Relaxed structures: LaY3O6

Films of LaY3O6 with (11-20) faces were cut to different thicknesses. Each has the bulk's composition, and bare surfaces. The in-plane lattice was held at the bulk's, and all atoms relaxed.

LaY3O6 (P3m1), relaxed in r2SCAN:
{"group": "P3m1", "cell": {"a": 3.73, "c": 11.833}, "sites": [["La", "1b", "1/3", "2/3", 0.6198], ["O", "1a", 0, 0, 0.0063], ["O", "1a", 0, 0, 0.4912], ["O", "1b", "1/3", "2/3", 0.3186], ["O", "1b", "1/3", "2/3", 0.8362], ["O", "1c", "2/3", "1/3", 0.1737], ["O", "1c", "2/3", "1/3", 0.6875], ["Y", "1b", "1/3", "2/3", 0.1217], ["Y", "1c", "2/3", "1/3", 0.3639], ["Y", "1c", "2/3", "1/3", 0.881]]}

LaY3O6 (P3m1), relaxed in r2SCAN+rVV10:
{"group": "P3m1", "cell": {"a": 3.724, "c": 11.759}, "sites": [["La", "1b", "1/3", "2/3", 0.6197], ["O", "1a", 0, 0, 0.0061], ["O", "1a", 0, 0, 0.491], ["O", "1b", "1/3", "2/3", 0.3188], ["O", "1b", "1/3", "2/3", 0.8363], ["O", "1c", "2/3", "1/3", 0.1734], ["O", "1c", "2/3", "1/3", 0.6875], ["Y", "1b", "1/3", "2/3", 0.1214], ["Y", "1c", "2/3", "1/3", 0.3644], ["Y", "1c", "2/3", "1/3", 0.8815]]}

The (11-20) surface of LaY3O6 (P3m1), 3.7 Å film, relaxed in r2SCAN:
20
Lattice="11.8338 0 0 0 6.4612 0 0 0 14.855" pbc="T T F"
O 2.042 0.976 6.292
O 8.175 1.13 6.306
La 4.367 1.08 6.47
O 9.69 5.392 6.477
O 3.65 5.282 6.555
Y 10.332 1.089 6.699
Y 1.439 5.259 6.822
O 0.021 3.249 6.883
Y 7.486 5.391 6.851
O 6.051 3.457 6.974
O 6.051 0.226 7.881
O 0.021 0.019 7.972
Y 1.439 2.028 8.033
Y 7.486 2.16 8.004
Y 10.332 4.32 8.156
O 3.65 2.051 8.3
O 9.69 2.162 8.378
La 4.367 4.311 8.385
O 8.175 4.361 8.549
O 2.042 4.206 8.563

The (11-20) surface of LaY3O6 (P3m1), 3.7 Å film, relaxed in PBEsol:
20
Lattice="11.6909 0 0 0 6.4259 0 0 0 14.855" pbc="T T F"
O 2.014 0.973 6.3
O 8.071 1.12 6.314
La 4.318 1.074 6.476
O 9.579 5.366 6.477
O 3.612 5.262 6.557
Y 10.214 1.089 6.702
Y 1.419 5.231 6.818
Y 7.392 5.356 6.848
O 0.019 3.229 6.871
O 5.97 3.43 6.966
O 5.97 0.217 7.889
O 0.019 0.016 7.984
Y 1.419 2.018 8.036
Y 7.392 2.143 8.007
Y 10.214 4.302 8.153
O 3.612 2.049 8.298
O 9.579 2.153 8.378
La 4.318 4.287 8.379
O 8.071 4.332 8.541
O 2.014 4.186 8.555

The (11-20) surface of LaY3O6 (P3m1), 3.7 Å film, relaxed in r2SCAN+rVV10:
20
Lattice="11.7591 0 0 0 6.4497 0 0 0 14.855" pbc="T T F"
O 2.022 0.98 6.298
O 8.116 1.128 6.313
La 4.348 1.097 6.471
O 3.634 5.276 6.544
O 9.636 5.382 6.468
Y 10.275 1.096 6.698
Y 1.429 5.249 6.808
Y 7.438 5.374 6.836
O 0.015 3.235 6.875
O 6.004 3.433 6.967
O 6.004 0.208 7.888
O 0.015 0.01 7.98
Y 1.429 2.024 8.047
Y 7.438 2.149 8.019
Y 10.275 4.321 8.157
O 3.634 2.051 8.311
O 9.636 2.157 8.387
La 4.348 4.322 8.384
O 8.116 4.352 8.542
O 2.022 4.205 8.557

The (11-20) surface of LaY3O6 (P3m1), 5.6 Å film, relaxed in r2SCAN:
30
Lattice="11.8338 0 0 0 6.4612 0 0 0 16.71" pbc="T T F"
O 10.37 5.502 6.138
O 3.491 5.166 6.295
O 8.046 0.822 6.446
Y 1.291 5.174 6.39
Y 8.127 5.176 6.382
O 1.796 0.806 6.466
La 4.037 0.88 6.476
Y 10.311 1.229 6.672
O 11.714 3.022 6.775
O 6.53 3.61 6.917
O 5.355 0.244 8.355
O 11.42 0.393 8.355
Y 7.314 1.953 8.355
Y 1.24 2.078 8.355
O 3.491 2.21 8.355
O 9.437 2.421 8.355
La 4.776 4.313 8.355
Y 10.704 4.378 8.355
O 1.432 4.541 8.355
O 8.663 5.151 8.355
O 6.53 3.61 9.793
O 11.714 3.022 9.935
Y 10.311 1.229 10.038
O 1.796 0.806 10.244
La 4.037 0.88 10.234
O 8.046 0.822 10.264
Y 1.291 5.174 10.32
Y 8.127 5.176 10.328
O 3.491 5.166 10.415
O 10.37 5.502 10.572

The (11-20) surface of LaY3O6 (P3m1), 5.6 Å film, relaxed in PBEsol:
30
Lattice="11.6909 0 0 0 6.4259 0 0 0 16.71" pbc="T T F"
O 10.221 5.464 6.155
O 3.468 5.153 6.295
Y 1.289 5.153 6.409
Y 8.006 5.152 6.388
O 1.78 0.811 6.478
O 7.941 0.826 6.458
La 4.011 0.884 6.488
Y 10.186 1.219 6.682
O 11.576 3.014 6.786
O 6.425 3.581 6.924
O 5.294 0.231 8.355
O 11.292 0.369 8.355
Y 7.214 1.953 8.355
Y 1.236 2.072 8.355
O 3.468 2.188 8.355
O 9.329 2.395 8.355
La 4.693 4.294 8.355
Y 10.564 4.354 8.355
O 1.477 4.499 8.355
O 8.527 5.096 8.355
O 6.425 3.581 9.786
O 11.576 3.014 9.924
Y 10.186 1.219 10.028
O 1.78 0.811 10.232
La 4.011 0.884 10.222
O 7.941 0.826 10.252
Y 1.289 5.153 10.301
Y 8.006 5.152 10.322
O 3.468 5.153 10.415
O 10.221 5.464 10.555

The (11-20) surface of LaY3O6 (P3m1), 5.6 Å film, relaxed in r2SCAN+rVV10:
30
Lattice="11.7591 0 0 0 6.4497 0 0 0 16.71" pbc="T T F"
O 10.309 5.488 6.143
O 3.48 5.164 6.288
O 7.985 0.819 6.438
Y 1.277 5.169 6.395
Y 8.06 5.16 6.382
O 1.787 0.814 6.466
La 4.03 0.887 6.471
Y 10.245 1.226 6.672
O 11.642 3.024 6.779
O 6.473 3.591 6.917
O 5.342 0.243 8.355
O 11.356 0.379 8.355
Y 7.25 1.939 8.355
Y 1.242 2.076 8.355
O 3.484 2.2 8.355
O 9.374 2.413 8.355
La 4.718 4.312 8.355
Y 10.631 4.373 8.355
O 1.461 4.527 8.355
O 8.594 5.15 8.355
O 6.473 3.591 9.793
O 11.642 3.024 9.931
Y 10.245 1.226 10.038
O 1.787 0.814 10.244
La 4.03 0.887 10.239
O 7.985 0.819 10.272
Y 1.277 5.169 10.315
Y 8.06 5.16 10.328
O 3.48 5.164 10.422
O 10.309 5.488 10.566

The (11-20) surface of LaY3O6 (P3m1), 7.4 Å film, relaxed in r2SCAN:
40
Lattice="11.8338 0 0 0 6.4612 0 0 0 18.5649" pbc="T T F"
La 4.201 1.01 6.278
O 8.208 1.052 6.321
O 3.548 5.311 6.331
O 1.867 0.975 6.361
Y 10.361 1.014 6.644
O 9.76 5.381 6.555
O 6.191 3.498 6.761
Y 1.365 5.279 6.778
Y 7.546 5.356 6.755
O 0.083 3.373 6.921
O 5.913 0.081 7.884
Y 7.479 2.127 8.036
O 3.782 2.117 8.132
Y 1.468 2.158 8.194
La 4.521 4.37 8.229
O 9.766 2.142 8.3
O 11.775 6.441 8.279
Y 10.368 4.285 8.35
O 2.108 4.327 8.513
O 8.029 4.315 8.561
O 8.029 1.085 10.004
O 2.108 1.097 10.052
Y 10.368 1.054 10.215
La 4.521 1.139 10.336
O 11.775 3.21 10.286
O 9.766 5.373 10.265
O 3.782 5.348 10.433
Y 1.468 5.389 10.371
Y 7.479 5.358 10.529
O 5.913 3.312 10.68
O 0.083 0.142 11.644
O 6.191 0.267 11.804
Y 1.365 2.048 11.787
Y 7.546 2.125 11.81
Y 10.361 4.245 11.921
O 9.76 2.15 12.01
O 3.548 2.08 12.234
O 1.867 4.206 12.204
O 8.208 4.283 12.244
La 4.201 4.24 12.286

The (11-20) surface of LaY3O6 (P3m1), 7.4 Å film, relaxed in PBEsol:
40
Lattice="11.6909 0 0 0 6.4259 0 0 0 18.5649" pbc="T T F"
La 4.151 1.002 6.301
O 8.113 1.048 6.331
O 3.504 5.283 6.347
O 1.839 0.97 6.381
O 9.661 5.357 6.567
Y 10.253 1.02 6.659
O 6.114 3.48 6.763
Y 1.338 5.247 6.785
Y 7.46 5.327 6.758
O 0.073 3.339 6.923
O 5.833 0.082 7.878
Y 7.382 2.112 8.037
Y 1.449 2.146 8.21
O 3.741 2.106 8.151
La 4.468 4.348 8.232
O 9.642 2.131 8.308
O 11.638 6.406 8.301
Y 10.241 4.261 8.36
O 2.083 4.301 8.508
O 7.926 4.292 8.561
O 7.926 1.079 10.004
O 2.083 1.088 10.057
Y 10.241 1.048 10.205
La 4.468 1.135 10.333
O 11.638 3.193 10.264
O 9.642 5.344 10.257
O 3.741 5.319 10.414
Y 1.449 5.359 10.355
Y 7.382 5.325 10.527
O 5.833 3.295 10.687
O 0.073 0.126 11.642
O 6.114 0.268 11.802
Y 1.338 2.034 11.78
Y 7.46 2.114 11.807
Y 10.253 4.233 11.906
O 9.661 2.144 11.998
O 3.504 2.07 12.218
O 1.839 4.183 12.183
O 8.113 4.261 12.234
La 4.151 4.215 12.264

The (11-20) surface of LaY3O6 (P3m1), 7.4 Å film, relaxed in r2SCAN+rVV10:
40
Lattice="11.7591 0 0 0 6.4497 0 0 0 18.5649" pbc="T T F"
La 4.175 1.016 6.283
O 8.161 1.055 6.32
O 3.525 5.304 6.327
O 1.835 0.969 6.368
Y 10.319 1.037 6.646
O 9.726 5.383 6.556
Y 7.509 5.349 6.744
O 6.146 3.486 6.751
Y 1.345 5.263 6.767
O 0.065 3.338 6.915
O 5.88 0.085 7.893
Y 7.424 2.119 8.04
O 3.758 2.11 8.142
Y 1.451 2.15 8.213
La 4.497 4.365 8.23
O 9.698 2.138 8.307
O 11.71 6.429 8.308
Y 10.302 4.276 8.357
O 2.091 4.316 8.499
O 7.973 4.31 8.553
O 7.973 1.085 10.012
O 2.091 1.091 10.066
Y 10.302 1.051 10.208
La 4.497 1.14 10.335
O 11.71 3.205 10.257
O 9.698 5.362 10.258
O 3.758 5.335 10.423
Y 1.451 5.375 10.352
Y 7.424 5.344 10.525
O 5.88 3.31 10.672
O 0.065 0.113 11.65
O 6.146 0.261 11.814
Y 1.345 2.038 11.798
Y 7.509 2.125 11.821
Y 10.319 4.262 11.919
O 9.726 2.158 12.009
O 3.525 2.079 12.238
O 1.835 4.194 12.197
O 8.161 4.28 12.245
La 4.175 4.241 12.282
